Relaxed structures: ScFeBC

In ScFeBC, every Sc atom was replaced by Y, Zr or Lu. Each began in the structure of ScFeBC, and the atoms and the lattice relaxed within its symmetry.

LuFeBC (P4mm), held on the lattice of ScFeBC, spin-polarized, relaxed in PBEsol:
{"group": "P4mm", "cell": {"a": 3.349, "c": 7.531}, "sites": [["B", "1b", 0.5, 0.5, 0.1495], ["B", "1b", 0.5, 0.5, 0.3629], ["C", "1a", 0, 0, 0.6494], ["C", "1a", 0, 0, 0.8376], ["Fe", "2c", 0, 0.5, 0.993], ["Lu", "1a", 0, 0, 0.3406], ["Lu", "1b", 0.5, 0.5, 0.674]]}
